Relaxed structures: CaPd3Au2

In CaPd3Au2, a fraction x of the Ca atoms was replaced by Y. Every composition used one cell of 12 atoms with 2 of these sites, and the atoms and the lattice relaxed.

CaPd3Au2 (Cmmm), relaxed in r2SCAN (our DFT code):
{"group": "Cmmm", "cell": {"a": 5.391, "b": 9.347, "c": 4.512}, "sites": [["Au", "4i", 0, 0.3334, 0], ["Ca", "2a", 0, 0, 0], ["Pd", "2c", 0, 0.5, 0.5], ["Pd", "4f", 0.25, 0.25, 0.5]]}

CaPd3Au2 (Cmmm), relaxed in PBEsol (our DFT code):
{"group": "Cmmm", "cell": {"a": 5.343, "b": 9.26, "c": 4.481}, "sites": [["Au", "4i", 0, 0.3334, 0], ["Ca", "2a", 0, 0, 0], ["Pd", "2c", 0, 0.5, 0.5], ["Pd", "4f", 0.25, 0.25, 0.5]]}

CaPd3Au2 (Cmmm), relaxed in MS-PBEl (VASP):
{"group": "Cmmm", "cell": {"a": 5.396, "b": 9.345, "c": 4.475}, "sites": [["Au", "4i", 0, 0.3334, 0], ["Ca", "2a", 0, 0, 0], ["Pd", "2c", 0, 0.5, 0.5], ["Pd", "4f", 0.25, 0.25, 0.5]]}

CaPd3Au2 (Cmmm), relaxed in r2SCAN+SOC (our DFT code):
{"group": "Cmmm", "cell": {"a": 5.388, "b": 9.338, "c": 4.502}, "sites": [["Au", "4i", 0, 0.3334, 0], ["Ca", "2a", 0, 0, 0], ["Pd", "2c", 0, 0.5, 0.5], ["Pd", "4f", 0.25, 0.25, 0.5]]}

CaPd3Au2 (Cmmm), relaxed in HSE06 (our DFT code):
{"group": "Cmmm", "cell": {"a": 5.415, "b": 9.387, "c": 4.517}, "sites": [["Au", "4i", 0, 0.3333, 0], ["Ca", "2a", 0, 0, 0], ["Pd", "2c", 0, 0.5, 0.5], ["Pd", "4f", 0.25, 0.25, 0.5]]}

CaYPd6Au4 (Immm), unstable to distortion according to a learned potential, relaxed in PBEsol (our DFT code):
{"group": "Immm", "cell": {"a": 5.329, "b": 8.957, "c": 9.231}, "sites": [["Au", "4i", 0, 0, 0.3314], ["Au", "4j", 0, 0.5, 0.335], ["Ca", "2d", 0, 0.5, 0], ["Pd", "4h", 0, 0.2496, 0.5], ["Pd", "8k", 0.25, 0.25, 0.25], ["Y", "2a", 0, 0, 0]]}

CaYPd6Au4 (Immm), unstable to distortion according to a learned potential, relaxed in MS-PBEl (VASP):
{"group": "Immm", "cell": {"a": 5.371, "b": 8.951, "c": 9.302}, "sites": [["Au", "4i", 0, 0, 0.3302], ["Au", "4j", 0, 0.5, 0.336], ["Ca", "2d", 0, 0.5, 0], ["Pd", "4h", 0, 0.2489, 0.5], ["Pd", "8k", 0.25, 0.25, 0.25], ["Y", "2a", 0, 0, 0]]}

CaYPd6Au4 (Immm), unstable to distortion according to a learned potential, relaxed in r2SCAN+SOC (our DFT code):
{"group": "Immm", "cell": {"a": 5.374, "b": 8.996, "c": 9.305}, "sites": [["Au", "4i", 0, 0, 0.3309], ["Au", "4j", 0, 0.5, 0.3353], ["Ca", "2d", 0, 0.5, 0], ["Pd", "4h", 0, 0.2493, 0.5], ["Pd", "8k", 0.25, 0.25, 0.25], ["Y", "2a", 0, 0, 0]]}

CaYPd6Au4 (Immm), unstable to distortion according to a learned potential, relaxed in HSE06 (our DFT code):
{"group": "Immm", "cell": {"a": 5.403, "b": 9.006, "c": 9.352}, "sites": [["Au", "4i", 0, 0, 0.3307], ["Au", "4j", 0, 0.5, 0.3354], ["Ca", "2d", 0, 0.5, 0], ["Pd", "4h", 0, 0.2496, 0.5], ["Pd", "8k", 0.25, 0.25, 0.25], ["Y", "2a", 0, 0, 0]]}

YPd3Au2 (Cmmm), relaxed in r2SCAN (our DFT code):
{"group": "Cmmm", "cell": {"a": 5.361, "b": 9.277, "c": 4.508}, "sites": [["Au", "4i", 0, 0.3332, 0], ["Pd", "2c", 0, 0.5, 0.5], ["Pd", "4f", 0.25, 0.25, 0.5], ["Y", "2a", 0, 0, 0]]}

YPd3Au2 (Cmmm), relaxed in PBEsol (our DFT code):
{"group": "Cmmm", "cell": {"a": 5.318, "b": 9.204, "c": 4.472}, "sites": [["Au", "4i", 0, 0.3332, 0], ["Pd", "2c", 0, 0.5, 0.5], ["Pd", "4f", 0.25, 0.25, 0.5], ["Y", "2a", 0, 0, 0]]}

YPd3Au2 (Cmmm), relaxed in MS-PBEl (VASP):
{"group": "Cmmm", "cell": {"a": 5.351, "b": 9.262, "c": 4.471}, "sites": [["Au", "4i", 0, 0.3333, 0], ["Pd", "2c", 0, 0.5, 0.5], ["Pd", "4f", 0.25, 0.25, 0.5], ["Y", "2a", 0, 0, 0]]}

YPd3Au2 (Cmmm), relaxed in r2SCAN+SOC (our DFT code):
{"group": "Cmmm", "cell": {"a": 5.355, "b": 9.272, "c": 4.499}, "sites": [["Au", "4i", 0, 0.3333, 0], ["Pd", "2c", 0, 0.5, 0.5], ["Pd", "4f", 0.25, 0.25, 0.5], ["Y", "2a", 0, 0, 0]]}

YPd3Au2 (Cmmm), relaxed in HSE06 (our DFT code):
{"group": "Cmmm", "cell": {"a": 5.373, "b": 9.307, "c": 4.505}, "sites": [["Au", "4i", 0, 0.3333, 0], ["Pd", "2c", 0, 0.5, 0.5], ["Pd", "4f", 0.25, 0.25, 0.5], ["Y", "2a", 0, 0, 0]]}
